Relaxed structures: PbSn2ZnTe4

In PbSn2ZnTe4, every Zn atom was replaced by Mg or Cd. Each began in the structure of PbSn2ZnTe4, and the atoms and the lattice relaxed within its symmetry.

PbSn2ZnTe4 (Pmm2), unstable to distortion according to a learned potential, relaxed in PBEsol (VASP):
{"group": "Pmm2", "cell": {"a": 4.349, "b": 6.24, "c": 8.809}, "sites": [["Pb", "1a", 0, 0, 0.0035], ["Sn", "1a", 0, 0, 0.4968], ["Sn", "1d", 0.5, 0.5, 0.7378], ["Te", "1b", 0, 0.5, 0.0359], ["Te", "1b", 0, 0.5, 0.488], ["Te", "1c", 0.5, 0, 0.2609], ["Te", "1c", 0.5, 0, 0.7471], ["Zn", "1d", 0.5, 0.5, 0.2301]]}

PbSn2MgTe4 (Pmm2), relaxed in PBEsol (VASP):
{"group": "Pmm2", "cell": {"a": 4.418, "b": 6.27, "c": 8.829}, "sites": [["Mg", "1d", 0.5, 0.5, 0.2508], ["Pb", "1a", 0, 0, 0.9999], ["Sn", "1a", 0, 0, 0.4955], ["Sn", "1d", 0.5, 0.5, 0.7496], ["Te", "1b", 0, 0.5, 0.0193], ["Te", "1b", 0, 0.5, 0.4871], ["Te", "1c", 0.5, 0, 0.255], ["Te", "1c", 0.5, 0, 0.7427]]}

PbSn2CdTe4 (Pmm2), relaxed in PBEsol (VASP):
{"group": "Pmm2", "cell": {"a": 4.43, "b": 6.282, "c": 8.815}, "sites": [["Cd", "1d", 0.5, 0.5, 0.2505], ["Pb", "1a", 0, 0, 0.0003], ["Sn", "1a", 0, 0, 0.4961], ["Sn", "1d", 0.5, 0.5, 0.7495], ["Te", "1b", 0, 0.5, 0.0135], ["Te", "1b", 0, 0.5, 0.4914], ["Te", "1c", 0.5, 0, 0.2556], ["Te", "1c", 0.5, 0, 0.743]]}

PbSn2CdTe4 (Pmm2), held on the lattice of PbSn2ZnTe4, relaxed in r2SCAN (VASP):
{"group": "Pmm2", "cell": {"a": 4.416, "b": 6.338, "c": 9.143}, "sites": [["Cd", "1d", 0.5, 0.5, 0.2397], ["Pb", "1a", 0, 0, 0.9997], ["Sn", "1a", 0, 0, 0.4958], ["Sn", "1d", 0.5, 0.5, 0.7409], ["Te", "1b", 0, 0.5, 0.0187], ["Te", "1b", 0, 0.5, 0.4957], ["Te", "1c", 0.5, 0, 0.2618], ["Te", "1c", 0.5, 0, 0.7478]]}

PbSn2CdTe4 (Pmm2), held on the lattice of PbSn2ZnTe4, relaxed in PBEsol (VASP):
{"group": "Pmm2", "cell": {"a": 4.343, "b": 6.257, "c": 8.793}, "sites": [["Cd", "1d", 0.5, 0.5, 0.2508], ["Pb", "1a", 0, 0, 0.0006], ["Sn", "1a", 0, 0, 0.4964], ["Sn", "1d", 0.5, 0.5, 0.7497], ["Te", "1b", 0, 0.5, 0.0132], ["Te", "1b", 0, 0.5, 0.491], ["Te", "1c", 0.5, 0, 0.2556], ["Te", "1c", 0.5, 0, 0.7428]]}
